Relaxed structures: Sr2IrGe

In Sr2IrGe, every Ir atom was replaced by Cu, Pt or Au. Each began in the structure of Sr2IrGe, and the atoms and the lattice relaxed within its symmetry.

Sr2IrGe (Amm2), relaxed in rev-vdW-DF2 (CP2K):
{"group": "Amm2", "cell": {"a": 4.345, "b": 4.75, "c": 10.949}, "sites": [["Ge", "2b", 0.5, 0, 0.4058], ["Ir", "2a", 0, 0, 0.3024], ["Sr", "2a", 0, 0, 0.9998], ["Sr", "2b", 0.5, 0, 0.7106]]}

Sr2CuGe (Amm2), relaxed in PBEsol (our DFT code):
{"group": "Amm2", "cell": {"a": 4.403, "b": 4.743, "c": 10.612}, "sites": [["Cu", "2a", 0, 0, 0.3089], ["Ge", "2b", 0.5, 0, 0.4029], ["Sr", "2a", 0, 0, 0.9977], ["Sr", "2b", 0.5, 0, 0.7091]]}

Sr2CuGe (Amm2), relaxed in rev-vdW-DF2 (CP2K):
{"group": "Amm2", "cell": {"a": 4.486, "b": 4.788, "c": 10.852}, "sites": [["Cu", "2a", 0, 0, 0.3058], ["Ge", "2b", 0.5, 0, 0.4053], ["Sr", "2a", 0, 0, 0.9972], ["Sr", "2b", 0.5, 0, 0.7102]]}

Sr2PtGe (Amm2), relaxed in PBEsol (our DFT code):
{"group": "Amm2", "cell": {"a": 4.479, "b": 4.708, "c": 10.516}, "sites": [["Ge", "2b", 0.5, 0, 0.4031], ["Pt", "2a", 0, 0, 0.3033], ["Sr", "2a", 0, 0, 0.0017], ["Sr", "2b", 0.5, 0, 0.7105]]}

Sr2PtGe (Amm2), relaxed in rev-vdW-DF2 (CP2K):
{"group": "Amm2", "cell": {"a": 4.522, "b": 4.76, "c": 10.726}, "sites": [["Ge", "2b", 0.5, 0, 0.406], ["Pt", "2a", 0, 0, 0.3], ["Sr", "2a", 0, 0, 0.0014], ["Sr", "2b", 0.5, 0, 0.7113]]}

Sr2AuGe (Amm2), relaxed in PBEsol (our DFT code):
{"group": "Amm2", "cell": {"a": 4.541, "b": 4.68, "c": 10.818}, "sites": [["Au", "2a", 0, 0, 0.2951], ["Ge", "2b", 0.5, 0, 0.4132], ["Sr", "2a", 0, 0, 0.9976], ["Sr", "2b", 0.5, 0, 0.7128]]}

Sr2AuGe (Amm2), relaxed in rev-vdW-DF2 (CP2K):
{"group": "Amm2", "cell": {"a": 4.586, "b": 4.686, "c": 11.144}, "sites": [["Au", "2a", 0, 0, 0.2903], ["Ge", "2b", 0.5, 0, 0.4176], ["Sr", "2a", 0, 0, 0.9966], ["Sr", "2b", 0.5, 0, 0.714]]}

Sr2AuGe (Amm2), held on the lattice of Sr2IrGe, relaxed in r2SCAN (our DFT code):
{"group": "Amm2", "cell": {"a": 4.327, "b": 4.793, "c": 10.845}, "sites": [["Au", "2a", 0, 0, 0.2902], ["Ge", "2b", 0.5, 0, 0.4183], ["Sr", "2a", 0, 0, 0.9977], ["Sr", "2b", 0.5, 0, 0.7124]]}

Sr2AuGe (Amm2), held on the lattice of Sr2IrGe, relaxed in PBEsol (our DFT code):
{"group": "Amm2", "cell": {"a": 4.286, "b": 4.702, "c": 10.807}, "sites": [["Au", "2a", 0, 0, 0.2893], ["Ge", "2b", 0.5, 0, 0.4191], ["Sr", "2a", 0, 0, 0.998], ["Sr", "2b", 0.5, 0, 0.7123]]}

Sr2AuGe (Amm2), held on the lattice of Sr2IrGe, relaxed in rev-vdW-DF2 (CP2K):
{"group": "Amm2", "cell": {"a": 4.343, "b": 4.751, "c": 10.951}, "sites": [["Au", "2a", 0, 0, 0.2865], ["Ge", "2b", 0.5, 0, 0.4213], ["Sr", "2a", 0, 0, 0.9978], ["Sr", "2b", 0.5, 0, 0.7129]]}
